Tetragonal Ge2ZrSiN4 from first principles

Ge2ZrSiN4 was derived from Ge2SnSiN4 (I-4; itself made from MgSiN2 by substitution) by replacing Sn by Zr.

How was it computed?
Structure relaxed by r2SCAN in our DFT code. Relaxed separately: PBEsol (our DFT code) and the machine-learned potential PET-OMAD-S.

Computing times, on virtual CPUs of a shared Intel Xeon (Granite Rapids) server
Method | k-points | One run
r2SCAN (our DFT code) | 11×11×11 | 3.5 min on 2 CPUs
r2SCAN (VASP) | 11×11×11 | not given
PBEsol (our DFT code) | 11×11×11 | 2.8 min on 1 CPU
PET-OMAD-S | n/a | under 1 s on 1 CPU
One run is the wall time to compute the 8-atom cell from scratch, at fixed geometry with those k-points, plus any analysis of its bands, orbitals and charges, which differs between methods.

A machine-learned potential finds that this structure, once disturbed, distorts and gains at least 310 meV per atom. The density of states is a broadened average over interpolated bands, and can be 20% or more from the value at the Fermi level itself.

Where are the atoms?
{"space_group": "I-4 (No. 82)", "abc_angstrom": [5.046, 5.046, 8.961], "angles": [90, 90, 90], "sites": [["N", "8g", 0.2852, 0.1766, 0.3673], ["Si", "2d", 0.5, 0, 0.25], ["Ge", "2a", 0, 0, 0], ["Ge", "2c", 0, 0.5, 0.25], ["Zr", "2b", 0, 0, 0.5]]}

What is known of its stability?
At 0 K, PET-OMAD-S finds it unstable, with imaginary vibration at the zone centre (down to 265i cm⁻¹).

What does the calculation predict?
Property | r2SCAN | PBEsol | PET-OMAD-S
Formation energy (eV/atom) | −0.254 | −0.307 | −0.364
Volume per atom (Å³) | 14.26 | 13.99 | 13.91
Density of states at E_F (states/eV per atom) | 0.16 | 0.24 | n/a

It has no band gap in r2SCAN. In VASP, r2SCAN gives a formation energy of −0.302 eV/atom.